Relaxed structures: Ta2O5

In Ta2O5, every Ta atom was replaced by V or Nb. Each began in the structure of Ta2O5, and the atoms and the lattice relaxed within its symmetry.

Ta2O5 (Cm), relaxed in r2SCAN+rVV10 (VASP):
{"group": "Cm", "cell": {"a": 12.633, "b": 6.98, "c": 7.15, "beta": 122.01}, "sites": [["O", "2a", 0.0579, 0, 0.8767], ["O", "2a", 0.1913, 0, 0.6563], ["O", "2a", 0.2139, 0.5, 0.7069], ["O", "2a", 0.2788, 0, 0.2838], ["O", "2a", 0.3334, 0.5, 0.3232], ["O", "2a", 0.4639, 0.5, 0.0829], ["O", "2a", 0.472, 0, 0.8628], ["O", "4b", 0.124, 0.3037, 0.2899], ["O", "4b", 0.1638, 0.2914, 0.9653], ["O", "4b", 0.3625, 0.269, 0.6498], ["O", "4b", 0.3646, 0.201, 0.0302], ["Ta", "2a", 0.2408, 0.5, 0.4732], ["Ta", "2a", 0.243, 0, 0.9766], ["Ta", "2a", 0.2895, 0.5, 0.0268], ["Ta", "2a", 0.307, 0, 0.5701], ["Ta", "4b", 0.0144, 0.236, 0.9848]]}

Ta2O5 (Cm), relaxed in WC (SIESTA):
{"group": "Cm", "cell": {"a": 12.615, "b": 6.96, "c": 7.125, "beta": 121.87}, "sites": [["O", "2a", 0.056, 0, 0.8708], ["O", "2a", 0.1908, 0, 0.6552], ["O", "2a", 0.2129, 0.5, 0.7082], ["O", "2a", 0.2771, 0, 0.2824], ["O", "2a", 0.3329, 0.5, 0.3238], ["O", "2a", 0.4663, 0.5, 0.0873], ["O", "2a", 0.4731, 0, 0.8618], ["O", "4b", 0.1235, 0.3041, 0.29], ["O", "4b", 0.1645, 0.2901, 0.9661], ["O", "4b", 0.3623, 0.2693, 0.65], ["O", "4b", 0.3648, 0.2019, 0.0301], ["Ta", "2a", 0.2399, 0.5, 0.4741], ["Ta", "2a", 0.2422, 0, 0.9751], ["Ta", "2a", 0.2917, 0.5, 0.0289], ["Ta", "2a", 0.3071, 0, 0.5701], ["Ta", "4b", 0.015, 0.236, 0.9845]]}

V2O5 (Cm), unstable to distortion according to a learned potential, relaxed in r2SCAN (VASP):
{"group": "Cm", "cell": {"a": 12.256, "b": 6.958, "c": 6.572, "beta": 115.16}, "sites": [["O", "2a", 0.0187, 0.5, 0.09], ["O", "2a", 0.0716, 0, 0.9776], ["O", "2a", 0.2022, 0.5, 0.659], ["O", "2a", 0.207, 0, 0.7292], ["O", "2a", 0.2679, 0.5, 0.3005], ["O", "2a", 0.2692, 0, 0.336], ["O", "2a", 0.4027, 0.5, 0.0325], ["O", "4b", 0.0976, 0.2424, 0.3154], ["O", "4b", 0.1359, 0.3118, 0.9383], ["O", "4b", 0.3529, 0.1864, 0.0869], ["O", "4b", 0.3992, 0.1996, 0.7352], ["V", "2a", 0.1524, 0.5, 0.3677], ["V", "2a", 0.222, 0.5, 0.9491], ["V", "2a", 0.2592, 0, 0.0452], ["V", "2a", 0.3121, 0, 0.6188], ["V", "4b", 0.4969, 0.2799, 0.0318]]}

V2O5 (Cm), unstable to distortion according to a learned potential, relaxed in PBE (VASP):
{"group": "Cm", "cell": {"a": 12.409, "b": 7.046, "c": 6.639, "beta": 114.07}, "sites": [["O", "2a", 0.0182, 0.5, 0.087], ["O", "2a", 0.0731, 0, 0.9821], ["O", "2a", 0.1985, 0.5, 0.6502], ["O", "2a", 0.2133, 0, 0.7392], ["O", "2a", 0.2632, 0.5, 0.2953], ["O", "2a", 0.269, 0, 0.3442], ["O", "2a", 0.3999, 0.5, 0.0244], ["O", "4b", 0.0931, 0.2437, 0.3091], ["O", "4b", 0.1369, 0.3132, 0.9355], ["O", "4b", 0.3544, 0.1844, 0.0931], ["O", "4b", 0.4021, 0.199, 0.7392], ["V", "2a", 0.1485, 0.5, 0.361], ["V", "2a", 0.2197, 0.5, 0.9377], ["V", "2a", 0.2634, 0, 0.0573], ["V", "2a", 0.3164, 0, 0.6269], ["V", "4b", 0.4967, 0.2812, 0.0307]]}

V2O5 (Cm), unstable to distortion according to a learned potential, relaxed in WC (SIESTA):
{"group": "Cm", "cell": {"a": 12.23, "b": 6.938, "c": 6.557, "beta": 115.69}, "sites": [["O", "2a", 0.0184, 0.5, 0.0906], ["O", "2a", 0.0702, 0, 0.9736], ["O", "2a", 0.2032, 0, 0.7259], ["O", "2a", 0.2049, 0.5, 0.6622], ["O", "2a", 0.2682, 0, 0.3323], ["O", "2a", 0.2707, 0.5, 0.3018], ["O", "2a", 0.4042, 0.5, 0.037], ["O", "4b", 0.1011, 0.2414, 0.3177], ["O", "4b", 0.1345, 0.3121, 0.9377], ["O", "4b", 0.3532, 0.1869, 0.0863], ["O", "4b", 0.397, 0.1995, 0.7343], ["V", "2a", 0.1549, 0.5, 0.3698], ["V", "2a", 0.2224, 0.5, 0.9528], ["V", "2a", 0.2582, 0, 0.042], ["V", "2a", 0.3089, 0, 0.616], ["V", "4b", 0.497, 0.2794, 0.0323]]}

Nb2O5 (Cm), relaxed in PBE (VASP):
{"group": "Cm", "cell": {"a": 12.756, "b": 7.079, "c": 7.192, "beta": 121.89}, "sites": [["Nb", "2a", 0.233, 0.5, 0.4698], ["Nb", "2a", 0.2516, 0, 0.9883], ["Nb", "2a", 0.2904, 0.5, 0.0312], ["Nb", "2a", 0.3098, 0, 0.576], ["Nb", "4b", 0.0163, 0.2347, 0.9781], ["O", "2a", 0.064, 0, 0.8771], ["O", "2a", 0.1958, 0, 0.6586], ["O", "2a", 0.2115, 0.5, 0.7035], ["O", "2a", 0.2788, 0, 0.2874], ["O", "2a", 0.3294, 0.5, 0.3183], ["O", "2a", 0.4611, 0.5, 0.07], ["O", "2a", 0.4726, 0, 0.8691], ["O", "4b", 0.1207, 0.3074, 0.2851], ["O", "4b", 0.1621, 0.2977, 0.9649], ["O", "4b", 0.3635, 0.268, 0.6525], ["O", "4b", 0.3635, 0.2008, 0.0344]]}

Nb2O5 (Cm), relaxed in r2SCAN+rVV10 (VASP):
{"group": "Cm", "cell": {"a": 12.645, "b": 6.973, "c": 7.139, "beta": 122.17}, "sites": [["Nb", "2a", 0.2349, 0.5, 0.4754], ["Nb", "2a", 0.2476, 0, 0.9811], ["Nb", "2a", 0.2954, 0.5, 0.0374], ["Nb", "2a", 0.3055, 0, 0.5697], ["Nb", "4b", 0.0173, 0.2354, 0.9797], ["O", "2a", 0.0592, 0, 0.868], ["O", "2a", 0.1912, 0, 0.6545], ["O", "2a", 0.2109, 0.5, 0.7067], ["O", "2a", 0.2761, 0, 0.2826], ["O", "2a", 0.3323, 0.5, 0.3232], ["O", "2a", 0.4661, 0.5, 0.0792], ["O", "2a", 0.472, 0, 0.8638], ["O", "4b", 0.1221, 0.3038, 0.2886], ["O", "4b", 0.1642, 0.2951, 0.9678], ["O", "4b", 0.3614, 0.2689, 0.6506], ["O", "4b", 0.3644, 0.2013, 0.0322]]}

Nb2O5 (Cm), relaxed in WC (SIESTA):
{"group": "Cm", "cell": {"a": 12.659, "b": 6.964, "c": 7.14, "beta": 121.91}, "sites": [["Nb", "2a", 0.236, 0.5, 0.4759], ["Nb", "2a", 0.2447, 0, 0.9785], ["Nb", "2a", 0.2959, 0.5, 0.0355], ["Nb", "2a", 0.306, 0, 0.5703], ["Nb", "4b", 0.0168, 0.2354, 0.9808], ["O", "2a", 0.0562, 0, 0.8634], ["O", "2a", 0.1908, 0, 0.6548], ["O", "2a", 0.2113, 0.5, 0.7094], ["O", "2a", 0.2748, 0, 0.2819], ["O", "2a", 0.3308, 0.5, 0.3224], ["O", "2a", 0.4683, 0.5, 0.086], ["O", "2a", 0.4738, 0, 0.8618], ["O", "4b", 0.1221, 0.3047, 0.2885], ["O", "4b", 0.1655, 0.2915, 0.9687], ["O", "4b", 0.3614, 0.2695, 0.6512], ["O", "4b", 0.3649, 0.2019, 0.0305]]}

V2O5 (Cm), held on the lattice of Ta2O5, relaxed in r2SCAN (VASP):
{"group": "Cm", "cell": {"a": 12.669, "b": 7.005, "c": 7.166, "beta": 121.89}, "sites": [["O", "2a", 0.112, 0, 0.9902], ["O", "2a", 0.2125, 0.5, 0.6588], ["O", "2a", 0.2138, 0, 0.5845], ["O", "2a", 0.294, 0.5, 0.2621], ["O", "2a", 0.3479, 0, 0.3739], ["O", "2a", 0.4444, 0.5, 0.0251], ["O", "2a", 0.4687, 0, 0.9222], ["O", "4b", 0.1137, 0.3093, 0.2658], ["O", "4b", 0.132, 0.3207, 0.9136], ["O", "4b", 0.3475, 0.1899, 0.0407], ["O", "4b", 0.3919, 0.2692, 0.6893], ["V", "2a", 0.2045, 0.5, 0.4154], ["V", "2a", 0.2354, 0.5, 0.98], ["V", "2a", 0.2858, 0, 0.0879], ["V", "2a", 0.3491, 0, 0.6228], ["V", "4b", 0.0061, 0.2224, 0.9688]]}

V2O5 (Cm), held on the lattice of Ta2O5, relaxed in PBE (VASP):
{"group": "Cm", "cell": {"a": 12.752, "b": 7.068, "c": 7.209, "beta": 121.68}, "sites": [["O", "2a", 0.1136, 0, 0.9908], ["O", "2a", 0.2122, 0.5, 0.6561], ["O", "2a", 0.2142, 0, 0.5822], ["O", "2a", 0.2927, 0.5, 0.2613], ["O", "2a", 0.3504, 0, 0.3773], ["O", "2a", 0.4453, 0.5, 0.0241], ["O", "2a", 0.4685, 0, 0.9229], ["O", "4b", 0.1118, 0.3092, 0.2649], ["O", "4b", 0.132, 0.3216, 0.9137], ["O", "4b", 0.3469, 0.1892, 0.0423], ["O", "4b", 0.3932, 0.2682, 0.6905], ["V", "2a", 0.2016, 0.5, 0.4115], ["V", "2a", 0.2347, 0.5, 0.9803], ["V", "2a", 0.2864, 0, 0.0908], ["V", "2a", 0.3499, 0, 0.6234], ["V", "4b", 0.0063, 0.2223, 0.9678]]}

V2O5 (Cm), held on the lattice of Ta2O5, relaxed in WC (SIESTA):
{"group": "Cm", "cell": {"a": 12.616, "b": 6.96, "c": 7.125, "beta": 121.87}, "sites": [["O", "2a", 0.1106, 0, 0.99], ["O", "2a", 0.2124, 0, 0.5835], ["O", "2a", 0.2142, 0.5, 0.6649], ["O", "2a", 0.2952, 0.5, 0.2634], ["O", "2a", 0.3469, 0, 0.3709], ["O", "2a", 0.4435, 0.5, 0.0279], ["O", "2a", 0.4693, 0, 0.9241], ["O", "4b", 0.1154, 0.3098, 0.2676], ["O", "4b", 0.1317, 0.3196, 0.9135], ["O", "4b", 0.3486, 0.1903, 0.0391], ["O", "4b", 0.3899, 0.2706, 0.6869], ["V", "2a", 0.2084, 0.5, 0.4195], ["V", "2a", 0.2356, 0.5, 0.9772], ["V", "2a", 0.2844, 0, 0.0836], ["V", "2a", 0.348, 0, 0.6207], ["V", "4b", 0.0052, 0.2235, 0.9698]]}
